Computed properties of Sr2MnTeO6 (I4/m)

Sr2MnTeO6 was modelled from Sr2CuTeO6 (I4/m) by replacing Cu by Mn.

The geometry is from PBEsol (VASP, 520 eV cutoff) under symmetry constraints. Values from the machine-learned potential MACE-MPA-0 follow a separate relaxation.

Computing times, on virtual CPUs of a shared server
Method | k-points | One run
PBEsol (VASP) | 8×8×8 | 4.1 min on 8 CPUs
MACE-MPA-0 | n/a | under 1 s on 1 CPU
One run is the wall time to compute the 10-atom cell from scratch, at fixed geometry with those k-points, plus any analysis of its bands, orbitals and charges, which differs between methods.

PBEsol often misses the gap of magnetic compounds like this one. The formation energy's elemental references include antiferromagnetic fcc Mn. The spins were started parallel, and another order may lie lower.

The crystal is tetragonal (I4/m). Its primitive cell in POSCAR format:
Sr2MnTeO6
1.0
2.8098 -2.8098 4.0622
-2.8098 2.8098 4.0622
-2.8098 -2.8098 -4.0622
O Mn Sr Te
6 1 2 1
Direct
0.3053 0.2116 0.5169
0.7884 0.3053 0.0937
0.2116 0.6947 0.9063
0.6947 0.7884 0.4831
0.7411 0.7411 0
0.2589 0.2589 0
0 0 0
0.75 0.25 0.5
0.25 0.75 0.5
0.5 0.5 0

Property | PBEsol | MACE-MPA-0
Formation energy (eV/atom) | −2.127 | n/a
Spin moment per atom (μB) | 0.50 | n/a
Volume per atom (Å³) | 12.83 | 13.63

It has no band gap in PBEsol.

At 0 K, MACE-MPA-0 finds it unstable, with imaginary vibration at the zone centre (down to 62i cm⁻¹).